Relaxed structures: In5Al2P4Sb3

One point defect at a time was put into In5Al2P4Sb3: In vacancy (site 1 of 5); Sb-on-In antisite (site 1 of 5); Al interstitial. The perfect cell has 42 atoms. Its lattice was held, and the atoms relaxed.

In5Al2P4Sb3 (Cm), relaxed in r2SCAN:
{"group": "Cm", "cell": {"a": 7.423, "b": 4.286, "c": 24.755, "beta": 95.74}, "sites": [["Al", "2a", 0.071, 0.5, 0.7129], ["Al", "2a", 0.4993, 0.5, 0.9977], ["In", "2a", 0.141, 0, 0.4227], ["In", "2a", 0.2167, 0.5, 0.1503], ["In", "2a", 0.2807, 0, 0.8421], ["In", "2a", 0.3615, 0.5, 0.5845], ["In", "2a", 0.429, 0, 0.287], ["P", "2a", 0.039, 0.5, 0.6171], ["P", "2a", 0.1065, 0, 0.3194], ["P", "2a", 0.2461, 0, 0.7383], ["P", "2a", 0.3943, 0, 0.1829], ["Sb", "2a", 0.1784, 0.5, 0.035], ["Sb", "2a", 0.3234, 0.5, 0.4701], ["Sb", "2a", 0.4632, 0.5, 0.89]]}

In5Al2P4Sb3 (Cm), relaxed in PBEsol:
{"group": "Cm", "cell": {"a": 7.388, "b": 4.266, "c": 24.64, "beta": 95.74}, "sites": [["Al", "2a", 0.071, 0.5, 0.7131], ["Al", "2a", 0.4993, 0.5, 0.9976], ["In", "2a", 0.1409, 0, 0.4226], ["In", "2a", 0.2168, 0.5, 0.1505], ["In", "2a", 0.2804, 0, 0.8417], ["In", "2a", 0.3616, 0.5, 0.5847], ["In", "2a", 0.4291, 0, 0.2871], ["P", "2a", 0.039, 0.5, 0.6169], ["P", "2a", 0.1065, 0, 0.3194], ["P", "2a", 0.2459, 0, 0.7378], ["P", "2a", 0.3943, 0, 0.183], ["Sb", "2a", 0.1786, 0.5, 0.0354], ["Sb", "2a", 0.3234, 0.5, 0.4703], ["Sb", "2a", 0.4631, 0.5, 0.8897]]}

A neutral In vacancy (site 1 of 5) in In5Al2P4Sb3 (Cm), 42-atom cell, relaxed in r2SCAN:
41
Lattice="-6.4285 3.7115 0 6.4285 3.7115 0 -2.1428 -1.2372 -24.6314" pbc="T T T"
Sb -0.003 0.021 -23.848
Sb -2.167 3.698 -23.848
Sb 2.16 3.698 -23.848
In -0.001 0.011 -21.01
In -2.156 3.704 -21.009
In 2.152 3.705 -21.01
P -2.144 1.236 -20.164
P 2.141 1.237 -20.164
P -0.002 4.948 -20.195
In -2.142 1.236 -17.604
In 2.142 1.238 -17.604
In -0.002 4.948 -17.625
P -4.289 2.472 -16.787
P -0.001 2.477 -16.78
P -2.14 6.184 -16.78
In -4.288 2.473 -14.243
In 0 2.477 -14.234
In -2.14 6.184 -14.234
Sb -6.425 3.712 -12.999
Sb -2.147 3.709 -12.999
Sb 2.145 3.714 -12.999
In -6.42 3.71 -10.124
In -2.146 3.71 -10.124
In 2.146 3.72 -10.124
P -2.136 1.236 -9.349
P 2.145 1.244 -9.349
P -0.002 4.948 -9.348
Al -2.192 1.27 -6.949
Al -4.282 4.89 -6.949
Al 0.056 4.981 -6.947
P -4.281 2.477 -6.361
P 0.003 2.476 -6.36
P 4.289 2.476 -6.36
In 0 2.473 -3.763
In 4.284 2.475 -3.763
Sb -5.989 3.455 -2.832
Sb -2.584 3.457 -2.836
Sb 2.141 4.22 -2.832
Al -6.401 3.691 -0.177
Al -2.177 3.692 -0.178
Al 2.139 3.745 -0.177

A neutral In vacancy (site 1 of 5) in In5Al2P4Sb3 (Cm), 42-atom cell, relaxed in PBEsol:
41
Lattice="-6.3985 3.6942 0 6.3985 3.6942 0 -2.1328 -1.2314 -24.5165" pbc="T T T"
Sb -0.002 0.021 -23.755
Sb -2.154 3.682 -23.754
Sb 2.15 3.682 -23.755
In -0.001 0.013 -20.926
In -2.146 3.687 -20.925
In 2.144 3.687 -20.926
P -2.134 1.231 -20.082
P 2.132 1.231 -20.082
P -0.001 4.925 -20.116
In -0.001 4.925 -17.553
In -2.133 1.231 -17.53
In 2.132 1.232 -17.53
P -4.27 2.461 -16.712
P -0.001 2.466 -16.708
P -2.13 6.155 -16.708
In -4.27 2.46 -14.177
In -0.001 2.466 -14.171
In -2.13 6.155 -14.171
Sb 0.002 0.001 -12.922
Sb -2.137 3.692 -12.922
Sb 2.135 3.695 -12.922
In -6.394 3.694 -10.057
In -2.134 3.694 -10.056
In 2.135 3.698 -10.057
P -2.131 1.232 -9.282
P 2.134 1.233 -9.282
P 0.002 4.927 -9.282
Al -2.186 1.264 -6.881
Al -4.264 4.863 -6.881
Al 0.057 4.959 -6.88
P 0.002 2.464 -6.325
P 4.268 2.464 -6.325
P -4.263 2.464 -6.235
In 0 2.462 -3.735
In 4.265 2.463 -3.735
Sb -5.93 3.422 -2.861
Sb -2.601 3.424 -2.863
Sb 2.132 4.236 -2.861
Al -6.37 3.675 -0.211
Al -2.165 3.676 -0.212
Al 2.131 3.728 -0.211

A neutral Sb-on-In antisite (site 1 of 5) in In5Al2P4Sb3 (Cm), 42-atom cell, relaxed in r2SCAN:
42
Lattice="-6.4285 3.7115 0 6.4285 3.7115 0 -2.1428 -1.2372 -24.6314" pbc="T T T"
Al -4.28 2.478 -24.587
Al 0 2.466 -24.583
Al 4.278 2.478 -24.583
Sb -6.428 3.705 -23.693
Sb -2.139 3.714 -23.693
Sb 2.137 3.715 -23.693
In -6.429 3.704 -20.861
In -2.141 3.713 -20.861
In 2.136 3.715 -20.861
P -2.143 1.235 -20.094
P 2.141 1.238 -20.094
P -0.004 4.946 -20.078
In -2.137 1.235 -17.532
In 2.144 1.243 -17.532
In -0.003 4.947 -17.52
P -4.282 2.476 -16.782
P 0.001 2.473 -16.752
P 4.285 2.476 -16.752
In -4.285 2.475 -14.249
In -0.001 2.472 -14.209
In 4.283 2.474 -14.209
Sb -6.418 3.703 -13.082
Sb -2.155 3.705 -13.082
Sb 2.141 3.725 -13.082
In -6.402 3.698 -10.276
In -2.166 3.698 -10.276
In 2.145 3.741 -10.276
P -2.109 1.22 -9.509
P 2.145 1.275 -9.509
P -0.03 4.931 -9.508
Al -2.166 1.254 -7.162
Al -4.283 4.92 -7.162
Al 0.028 4.965 -7.162
P -4.283 2.476 -6.862
P 0.002 2.476 -6.48
P 4.288 2.476 -6.48
Sb -4.29 2.472 -3.886
In -0.001 2.473 -3.927
In 4.284 2.474 -3.927
Sb -0.033 0.017 -2.603
Sb -2.115 3.727 -2.608
Sb 2.141 3.674 -2.603

A neutral Sb-on-In antisite (site 1 of 5) in In5Al2P4Sb3 (Cm), 42-atom cell, relaxed in PBEsol:
42
Lattice="-6.3985 3.6942 0 6.3985 3.6942 0 -2.1328 -1.2314 -24.5165" pbc="T T T"
Al -4.262 2.465 -24.486
Al 0.001 2.461 -24.484
Al 4.265 2.465 -24.484
Sb -6.397 3.692 -23.586
Sb -2.13 3.696 -23.585
Sb 2.132 3.697 -23.586
In -6.4 3.686 -20.767
In -2.131 3.695 -20.768
In 2.125 3.697 -20.767
P -2.134 1.229 -20.003
P 2.13 1.232 -20.003
P -0.005 4.923 -19.986
In -2.126 1.229 -17.456
In 2.134 1.238 -17.456
In -0.003 4.924 -17.442
P -4.262 2.465 -16.706
P 0.001 2.461 -16.675
P 4.265 2.465 -16.675
In -4.267 2.462 -14.19
In -0.002 2.46 -14.148
In 4.262 2.462 -14.148
Sb -6.389 3.684 -13.003
Sb -2.147 3.686 -13.003
Sb 2.129 3.707 -13.003
In -6.374 3.681 -10.202
In -2.156 3.681 -10.203
In 2.134 3.722 -10.202
P -2.104 1.216 -9.45
P 2.134 1.265 -9.45
P -0.028 4.91 -9.45
Al -2.142 1.239 -7.101
Al -4.264 4.914 -7.101
Al 0.012 4.932 -7.101
P -4.264 2.464 -6.855
P 0.001 2.464 -6.447
P 4.267 2.463 -6.447
Sb -4.267 2.462 -3.945
In 0.001 2.464 -3.905
In 4.267 2.463 -3.905
Sb -0.018 0.012 -2.611
Sb -2.116 3.704 -2.614
Sb 2.134 3.673 -2.611

A neutral Al interstitial in In5Al2P4Sb3 (Cm), 42-atom cell, relaxed in r2SCAN:
43
Lattice="-6.4285 3.7115 0 6.4285 3.7115 0 -2.1428 -1.2372 -24.6314" pbc="T T T"
Al -0.001 2.421 -24.582
Sb -2.192 3.711 -23.898
Sb 2.19 3.712 -23.9
Sb -6.429 3.646 -23.708
In -2.161 3.734 -21.004
In 2.159 3.732 -21.006
In -6.428 3.696 -20.882
P -2.146 1.267 -20.192
P 2.144 1.268 -20.186
P 0.001 4.929 -20.184
In -2.152 1.311 -17.612
In 2.149 1.311 -17.603
In 0.001 4.994 -17.605
P -4.294 2.548 -16.817
P -0.006 2.534 -16.806
P 4.297 2.549 -16.822
In -4.289 2.6 -14.263
In -0.017 2.584 -14.257
In 4.305 2.59 -14.271
Sb 0.007 0.126 -13.075
Sb -2.153 3.843 -13.084
Sb 2.145 3.823 -13.13
In 2.144 3.882 -10.317
In -2.156 3.953 -10.255
In 0.012 0.24 -10.248
P -2.17 1.457 -9.528
P 0.027 5.166 -9.528
P 2.143 1.454 -9.349
Al -2.094 1.406 -7.183
Al -0.048 5.116 -7.183
Al 2.144 1.951 -7.007
P -0.175 2.8 -6.594
P 4.462 2.8 -6.595
P -4.285 1.919 -6.221
Al -4.284 3.998 -5.047
In -0.119 2.394 -4.083
In -2.021 6.108 -4.082
In 2.144 5.183 -3.659
Sb -6.205 3.484 -2.931
Sb -2.363 3.486 -2.934
Sb 2.144 2.758 -2.443
Al -6.365 3.709 -0.203
Al -2.208 3.709 -0.205

A neutral Al interstitial in In5Al2P4Sb3 (Cm), 42-atom cell, relaxed in PBEsol:
43
Lattice="-6.3985 3.6942 0 6.3985 3.6942 0 -2.1328 -1.2314 -24.5165" pbc="T T T"
Al -0.001 2.465 -24.489
Sb -4.211 0.042 -23.791
Sb -2.188 3.737 -23.79
Sb -6.399 3.679 -23.582
In -2.152 3.73 -20.911
In 2.148 3.728 -20.914
In -6.399 3.692 -20.772
P -2.139 1.276 -20.1
P 2.135 1.276 -20.093
P 0 4.915 -20.093
In -2.145 1.317 -17.531
In 2.139 1.316 -17.521
In 0 4.979 -17.524
P -4.276 2.546 -16.742
P -0.007 2.531 -16.731
P 4.278 2.549 -16.749
In -4.27 2.591 -14.2
In -0.019 2.576 -14.194
In 4.285 2.584 -14.21
Sb 2.135 3.807 -13.066
Sb 0.007 0.129 -13.011
Sb -2.145 3.831 -13.023
In 2.134 3.86 -10.263
In 0.013 0.242 -10.198
In -2.146 3.938 -10.207
P -2.161 1.453 -9.492
P 0.028 5.143 -9.491
P 2.134 1.444 -9.302
Al -2.087 1.414 -7.147
Al -0.044 5.106 -7.147
Al 2.135 1.956 -6.963
P -0.169 2.792 -6.573
P 4.438 2.793 -6.576
P -4.264 1.899 -6.178
Al -4.266 3.982 -4.989
In -0.12 2.358 -4.072
In -2.008 6.052 -4.075
In 2.136 5.023 -3.645
Sb -6.144 3.402 -2.919
Sb -2.382 3.404 -2.919
Sb 2.136 2.575 -2.383
Al -6.325 3.735 -0.218
Al -2.207 3.735 -0.217
